Relaxed structures: Sr2AuP

In Sr2AuP, every P atom was replaced by As or Sb. Each began in the structure of Sr2AuP, and the atoms and the lattice relaxed within its symmetry.

Sr2AuP (R-3m), relaxed in LDA (GPAW):
{"group": "R-3m", "cell": {"a": 4.456, "c": 20.14}, "sites": [["Au", "3a", 0, 0, 0], ["P", "3b", 0, 0, 0.5], ["Sr", "6c", 0, 0, 0.2409]]}

Sr2AuP (R-3m), relaxed in M06-SX (VASP):
{"group": "R-3m", "cell": {"a": 4.522, "c": 21.767}, "sites": [["Au", "3a", 0, 0, 0], ["P", "3b", 0, 0, 0.5], ["Sr", "6c", 0, 0, 0.2367]]}

Sr2AuP (R-3m), relaxed in HSE06 (VASP):
{"group": "R-3m", "cell": {"a": 4.511, "c": 21.956}, "sites": [["Au", "3a", 0, 0, 0], ["P", "3b", 0, 0, 0.5], ["Sr", "6c", 0, 0, 0.2361]]}

Sr2AuP (R-3m), relaxed in PBEsol+D3 (SIESTA) (doubtful: it relaxed to a cell whose proportions differ from the given one's by over 8%):
{"group": "R-3m", "cell": {"a": 4.544, "c": 19.592}, "sites": [["Au", "3a", 0, 0, 0], ["P", "3b", 0, 0, 0.5], ["Sr", "6c", 0, 0, 0.2401]]}

Sr2AuAs (R-3m), relaxed in rMS-RPBEl (VASP):
{"group": "R-3m", "cell": {"a": 4.686, "c": 21.642}, "sites": [["As", "3b", 0, 0, 0.5], ["Au", "3a", 0, 0, 0], ["Sr", "6c", 0, 0, 0.2391]]}

Sr2AuAs (R-3m), relaxed in M06-SX (VASP):
{"group": "R-3m", "cell": {"a": 4.639, "c": 21.362}, "sites": [["As", "3b", 0, 0, 0.5], ["Au", "3a", 0, 0, 0], ["Sr", "6c", 0, 0, 0.239]]}

Sr2AuAs (R-3m), relaxed in HSE06 (VASP):
{"group": "R-3m", "cell": {"a": 4.625, "c": 21.613}, "sites": [["As", "3b", 0, 0, 0.5], ["Au", "3a", 0, 0, 0], ["Sr", "6c", 0, 0, 0.2384]]}

Sr2AuAs (R-3m), held on the lattice of Sr2AuP, relaxed in r2SCAN (VASP):
{"group": "R-3m", "cell": {"a": 4.518, "c": 21.407}, "sites": [["As", "3b", 0, 0, 0.5], ["Au", "3a", 0, 0, 0], ["Sr", "6c", 0, 0, 0.2407]]}

Sr2AuAs (R-3m), held on the lattice of Sr2AuP, relaxed in PBEsol (Quantum ESPRESSO):
{"group": "R-3m", "cell": {"a": 4.477, "c": 20.78}, "sites": [["As", "3b", 0, 0, 0.5], ["Au", "3a", 0, 0, 0], ["Sr", "6c", 0, 0, 0.2422]]}

Sr2AuAs (R-3m), held on the lattice of Sr2AuP, relaxed in LDA (GPAW):
{"group": "R-3m", "cell": {"a": 4.456, "c": 20.141}, "sites": [["As", "3b", 0, 0, 0.5], ["Au", "3a", 0, 0, 0], ["Sr", "6c", 0, 0, 0.2436]]}

Sr2AuAs (R-3m), held on the lattice of Sr2AuP, relaxed in HSE06 (VASP):
{"group": "R-3m", "cell": {"a": 4.511, "c": 21.96}, "sites": [["As", "3b", 0, 0, 0.5], ["Au", "3a", 0, 0, 0], ["Sr", "6c", 0, 0, 0.2387]]}
